Crystal record: Mg2Pd4Sn3 (C2/m)

The starting structure is a calculated one from the Alexandria database (agm005633703).

Structure relaxed by r2SCAN in our DFT code. Relaxed separately: PBEsol (our DFT code) and the machine-learned potential SevenNet-l3i5.

Computing times, on virtual CPUs of a shared AMD EPYC server
Method | k-points | One run
r2SCAN (our DFT code) | 8×8×3 | 60 s on 1 CPU
r2SCAN (VASP) | 8×8×3 | not given
PBEsol (our DFT code) | 8×8×3 | 46 s on 1 CPU
SCAN+rVV10 (VASP) | 8×8×3 | not given
r2SCAN+SOC (our DFT code) | 8×8×3 | 82 s on 4 CPUs
HSE12 (our DFT code) | 8×8×3 | 69 s on 6 CPUs
HSE06 (our DFT code) | 8×8×3 | 67 s on 6 CPUs
SevenNet-l3i5 | n/a | under 1 s on 1 CPU
One run is the wall time to compute the 9-atom cell from scratch, at fixed geometry with those k-points, plus any analysis of its bands, orbitals and charges, which differs between methods.

The relaxed crystal lies within 0.1 Å of the higher symmetry R-3m. In a test of crystals so near a higher symmetry, about one in twenty had stopped over 1 meV per atom short of its minimum. The density of states is a broadened average over interpolated bands, and can be 20% or more from the value at the Fermi level itself.

The crystal is monoclinic (C2/m). Its primitive cell in JSON:
{"lattice_angstrom": [[3.9431, -2.2847, 0.0268], [3.9431, 2.2847, 0.0268], [-2.7415, 0.0, 9.1722]], "species": ["Mg", "Mg", "Pd", "Pd", "Pd", "Pd", "Sn", "Sn", "Sn"], "fractional": [[0.3996, 0.3996, 0.2001], [0.6004, 0.6004, 0.7999], [0.1009, 0.1009, 0.3031], [0.8991, 0.8991, 0.6969], [0.2986, 0.2986, 0.8931], [0.7014, 0.7014, 0.1069], [0.0, 0.0, 0.0], [0.1994, 0.1994, 0.5978], [0.8006, 0.8006, 0.4022]]}

Property | r2SCAN | PBEsol | SevenNet-l3i5
Formation energy (eV/atom) | −0.593 | −0.626 | −0.621
Volume per atom (Å³) | 18.40 | 18.14 | 18.89
Bulk modulus (GPa) | n/a | 108 | 100
Density of states at E_F (states/eV per atom) | 0.34 | 0.35 | n/a
Highest phonon at Γ (cm⁻¹) | n/a | 253 | 210

It has no band gap in r2SCAN, and the states at the Fermi level are mainly Sn p and Pd d. It has none in HSE12 or HSE06 either.

At 0 K, PBEsol finds no imaginary vibration at the zone centre.